Relaxed structures: Ag6ZnGa

In Ag6ZnGa, every Zn atom was replaced by Cd or Hg. Each began in the structure of Ag6ZnGa, and the atoms and the lattice relaxed within its symmetry.

Ag6ZnGa (P4/mmm), relaxed in vdW-DF3-opt2 (Quantum ESPRESSO) (doubtful: the k-mesh, or the interpolation on it, may be too coarse):
{"group": "P4/mmm", "cell": {"a": 4.098, "c": 7.957}, "sites": [["Ag", "1a", 0, 0, 0], ["Ag", "1b", 0, 0, 0.5], ["Ag", "4i", 0, 0.5, 0.2474], ["Ga", "1d", 0.5, 0.5, 0.5], ["Zn", "1c", 0.5, 0.5, 0]]}

Ag6ZnGa (P4/mmm), relaxed in PBEsol+D3(BJ) (VASP) (doubtful: the k-mesh, or the interpolation on it, may be too coarse):
{"group": "P4/mmm", "cell": {"a": 3.992, "c": 7.769}, "sites": [["Ag", "1a", 0, 0, 0], ["Ag", "1b", 0, 0, 0.5], ["Ag", "4i", 0, 0.5, 0.2482], ["Ga", "1d", 0.5, 0.5, 0.5], ["Zn", "1c", 0.5, 0.5, 0]]}

Ag6ZnGa (P4/mmm), relaxed in HISS (our DFT code) (doubtful: the k-mesh, or the interpolation on it, may be too coarse):
{"group": "P4/mmm", "cell": {"a": 4.081, "c": 8.196}, "sites": [["Ag", "1a", 0, 0, 0], ["Ag", "1b", 0, 0, 0.5], ["Ag", "4i", 0, 0.5, 0.249], ["Ga", "1d", 0.5, 0.5, 0.5], ["Zn", "1c", 0.5, 0.5, 0]]}

Ag6ZnGa (P4/mmm), relaxed in HSE06 (our DFT code) (doubtful: the k-mesh, or the interpolation on it, may be too coarse):
{"group": "P4/mmm", "cell": {"a": 4.086, "c": 8.205}, "sites": [["Ag", "1a", 0, 0, 0], ["Ag", "1b", 0, 0, 0.5], ["Ag", "4i", 0, 0.5, 0.2487], ["Ga", "1d", 0.5, 0.5, 0.5], ["Zn", "1c", 0.5, 0.5, 0]]}

Ag6ZnGa (P4/mmm), relaxed in LDA (SIESTA) (doubtful: the k-mesh, or the interpolation on it, may be too coarse):
{"group": "P4/mmm", "cell": {"a": 4.012, "c": 7.814}, "sites": [["Ag", "1a", 0, 0, 0], ["Ag", "1b", 0, 0, 0.5], ["Ag", "4i", 0, 0.5, 0.2468], ["Ga", "1d", 0.5, 0.5, 0.5], ["Zn", "1c", 0.5, 0.5, 0]]}

Ag6CdGa (P4/mmm), relaxed in PBEsol (our DFT code) (doubtful: the k-mesh, or the interpolation on it, may be too coarse):
{"group": "P4/mmm", "cell": {"a": 4.102, "c": 8.012}, "sites": [["Ag", "1a", 0, 0, 0], ["Ag", "1b", 0, 0, 0.5], ["Ag", "4i", 0, 0.5, 0.2568], ["Cd", "1c", 0.5, 0.5, 0], ["Ga", "1d", 0.5, 0.5, 0.5]]}

Ag6CdGa (P4/mmm), relaxed in vdW-DF3-opt2 (Quantum ESPRESSO) (doubtful: the k-mesh, or the interpolation on it, may be too coarse):
{"group": "P4/mmm", "cell": {"a": 4.122, "c": 8.195}, "sites": [["Ag", "1a", 0, 0, 0], ["Ag", "1b", 0, 0, 0.5], ["Ag", "4i", 0, 0.5, 0.2562], ["Cd", "1c", 0.5, 0.5, 0], ["Ga", "1d", 0.5, 0.5, 0.5]]}

Ag6CdGa (P4/mmm), relaxed in r2SCAN+SOC (our DFT code) (doubtful: the k-mesh, or the interpolation on it, may be too coarse):
{"group": "P4/mmm", "cell": {"a": 4.158, "c": 8.05}, "sites": [["Ag", "1a", 0, 0, 0], ["Ag", "1b", 0, 0, 0.5], ["Ag", "4i", 0, 0.5, 0.2569], ["Cd", "1c", 0.5, 0.5, 0], ["Ga", "1d", 0.5, 0.5, 0.5]]}

Ag6CdGa (P4/mmm), relaxed in HISS (our DFT code) (doubtful: the k-mesh, or the interpolation on it, may be too coarse):
{"group": "P4/mmm", "cell": {"a": 4.13, "c": 8.336}, "sites": [["Ag", "1a", 0, 0, 0], ["Ag", "1b", 0, 0, 0.5], ["Ag", "4i", 0, 0.5, 0.2568], ["Cd", "1c", 0.5, 0.5, 0], ["Ga", "1d", 0.5, 0.5, 0.5]]}

Ag6CdGa (P4/mmm), relaxed in HSE06 (our DFT code) (doubtful: the k-mesh, or the interpolation on it, may be too coarse):
{"group": "P4/mmm", "cell": {"a": 4.135, "c": 8.341}, "sites": [["Ag", "1a", 0, 0, 0], ["Ag", "1b", 0, 0, 0.5], ["Ag", "4i", 0, 0.5, 0.2567], ["Cd", "1c", 0.5, 0.5, 0], ["Ga", "1d", 0.5, 0.5, 0.5]]}

Ag6CdGa (P4/mmm), relaxed in LDA (SIESTA) (doubtful: the k-mesh, or the interpolation on it, may be too coarse):
{"group": "P4/mmm", "cell": {"a": 4.074, "c": 7.91}, "sites": [["Ag", "1a", 0, 0, 0], ["Ag", "1b", 0, 0, 0.5], ["Ag", "4i", 0, 0.5, 0.256], ["Cd", "1c", 0.5, 0.5, 0], ["Ga", "1d", 0.5, 0.5, 0.5]]}

Ag6HgGa (P4/mmm), relaxed in PBEsol (our DFT code) (doubtful: the k-mesh, or the interpolation on it, may be too coarse):
{"group": "P4/mmm", "cell": {"a": 4.079, "c": 8.169}, "sites": [["Ag", "1a", 0, 0, 0], ["Ag", "1b", 0, 0, 0.5], ["Ag", "4i", 0, 0.5, 0.2586], ["Ga", "1d", 0.5, 0.5, 0.5], ["Hg", "1c", 0.5, 0.5, 0]]}

Ag6HgGa (P4/mmm), relaxed in vdW-DF3-opt2 (Quantum ESPRESSO) (doubtful: the k-mesh, or the interpolation on it, may be too coarse):
{"group": "P4/mmm", "cell": {"a": 4.12, "c": 8.294}, "sites": [["Ag", "1a", 0, 0, 0], ["Ag", "1b", 0, 0, 0.5], ["Ag", "4i", 0, 0.5, 0.2586], ["Ga", "1d", 0.5, 0.5, 0.5], ["Hg", "1c", 0.5, 0.5, 0]]}

Ag6HgGa (P4/mmm), relaxed in PBEsol+D3(BJ) (VASP) (doubtful: the k-mesh, or the interpolation on it, may be too coarse):
{"group": "P4/mmm", "cell": {"a": 4.028, "c": 8.02}, "sites": [["Ag", "1a", 0, 0, 0], ["Ag", "1b", 0, 0, 0.5], ["Ag", "4i", 0, 0.5, 0.2588], ["Ga", "1d", 0.5, 0.5, 0.5], ["Hg", "1c", 0.5, 0.5, 0]]}

Ag6HgGa (P4/mmm), relaxed in r2SCAN+SOC (our DFT code) (doubtful: the k-mesh, or the interpolation on it, may be too coarse):
{"group": "P4/mmm", "cell": {"a": 4.113, "c": 8.302}, "sites": [["Ag", "1a", 0, 0, 0], ["Ag", "1b", 0, 0, 0.5], ["Ag", "4i", 0, 0.5, 0.2589], ["Ga", "1d", 0.5, 0.5, 0.5], ["Hg", "1c", 0.5, 0.5, 0]]}

Ag6HgGa (P4/mmm), relaxed in HISS (our DFT code) (doubtful: the k-mesh, or the interpolation on it, may be too coarse):
{"group": "P4/mmm", "cell": {"a": 4.143, "c": 8.345}, "sites": [["Ag", "1a", 0, 0, 0], ["Ag", "1b", 0, 0, 0.5], ["Ag", "4i", 0, 0.5, 0.2582], ["Ga", "1d", 0.5, 0.5, 0.5], ["Hg", "1c", 0.5, 0.5, 0]]}

Ag6HgGa (P4/mmm), relaxed in HSE06 (our DFT code) (doubtful: the k-mesh, or the interpolation on it, may be too coarse):
{"group": "P4/mmm", "cell": {"a": 4.148, "c": 8.351}, "sites": [["Ag", "1a", 0, 0, 0], ["Ag", "1b", 0, 0, 0.5], ["Ag", "4i", 0, 0.5, 0.2583], ["Ga", "1d", 0.5, 0.5, 0.5], ["Hg", "1c", 0.5, 0.5, 0]]}

Ag6HgGa (P4/mmm), relaxed in LDA (SIESTA) (doubtful: the k-mesh, or the interpolation on it, may be too coarse):
{"group": "P4/mmm", "cell": {"a": 4.045, "c": 8.072}, "sites": [["Ag", "1a", 0, 0, 0], ["Ag", "1b", 0, 0, 0.5], ["Ag", "4i", 0, 0.5, 0.2569], ["Ga", "1d", 0.5, 0.5, 0.5], ["Hg", "1c", 0.5, 0.5, 0]]}

Ag6CdGa (P4/mmm), held on the lattice of Ag6ZnGa, relaxed in r2SCAN (our DFT code) (doubtful: the k-mesh, or the interpolation on it, may be too coarse):
{"group": "P4/mmm", "cell": {"a": 4.106, "c": 7.923}, "sites": [["Ag", "1a", 0, 0, 0], ["Ag", "1b", 0, 0, 0.5], ["Ag", "4i", 0, 0.5, 0.2569], ["Cd", "1c", 0.5, 0.5, 0], ["Ga", "1d", 0.5, 0.5, 0.5]]}

Ag6CdGa (P4/mmm), held on the lattice of Ag6ZnGa, relaxed in PBEsol (our DFT code) (doubtful: the k-mesh, or the interpolation on it, may be too coarse):
{"group": "P4/mmm", "cell": {"a": 4.056, "c": 7.871}, "sites": [["Ag", "1a", 0, 0, 0], ["Ag", "1b", 0, 0, 0.5], ["Ag", "4i", 0, 0.5, 0.2567], ["Cd", "1c", 0.5, 0.5, 0], ["Ga", "1d", 0.5, 0.5, 0.5]]}

Ag6CdGa (P4/mmm), held on the lattice of Ag6ZnGa, relaxed in vdW-DF3-opt2 (Quantum ESPRESSO) (doubtful: the k-mesh, or the interpolation on it, may be too coarse):
{"group": "P4/mmm", "cell": {"a": 4.099, "c": 7.955}, "sites": [["Ag", "1a", 0, 0, 0], ["Ag", "1b", 0, 0, 0.5], ["Ag", "4i", 0, 0.5, 0.2565], ["Cd", "1c", 0.5, 0.5, 0], ["Ga", "1d", 0.5, 0.5, 0.5]]}

Ag6CdGa (P4/mmm), held on the lattice of Ag6ZnGa, relaxed in r2SCAN+SOC (our DFT code) (doubtful: the k-mesh, or the interpolation on it, may be too coarse):
{"group": "P4/mmm", "cell": {"a": 4.102, "c": 7.927}, "sites": [["Ag", "1a", 0, 0, 0], ["Ag", "1b", 0, 0, 0.5], ["Ag", "4i", 0, 0.5, 0.2569], ["Cd", "1c", 0.5, 0.5, 0], ["Ga", "1d", 0.5, 0.5, 0.5]]}

Ag6CdGa (P4/mmm), held on the lattice of Ag6ZnGa, relaxed in HISS (our DFT code) (doubtful: the k-mesh, or the interpolation on it, may be too coarse):
{"group": "P4/mmm", "cell": {"a": 4.082, "c": 8.196}, "sites": [["Ag", "1a", 0, 0, 0], ["Ag", "1b", 0, 0, 0.5], ["Ag", "4i", 0, 0.5, 0.2568], ["Cd", "1c", 0.5, 0.5, 0], ["Ga", "1d", 0.5, 0.5, 0.5]]}

Ag6CdGa (P4/mmm), held on the lattice of Ag6ZnGa, relaxed in HSE06 (our DFT code) (doubtful: the k-mesh, or the interpolation on it, may be too coarse):
{"group": "P4/mmm", "cell": {"a": 4.087, "c": 8.203}, "sites": [["Ag", "1a", 0, 0, 0], ["Ag", "1b", 0, 0, 0.5], ["Ag", "4i", 0, 0.5, 0.2567], ["Cd", "1c", 0.5, 0.5, 0], ["Ga", "1d", 0.5, 0.5, 0.5]]}

Ag6CdGa (P4/mmm), held on the lattice of Ag6ZnGa, relaxed in LDA (SIESTA) (doubtful: the k-mesh, or the interpolation on it, may be too coarse):
{"group": "P4/mmm", "cell": {"a": 4.014, "c": 7.808}, "sites": [["Ag", "1a", 0, 0, 0], ["Ag", "1b", 0, 0, 0.5], ["Ag", "4i", 0, 0.5, 0.2561], ["Cd", "1c", 0.5, 0.5, 0], ["Ga", "1d", 0.5, 0.5, 0.5]]}
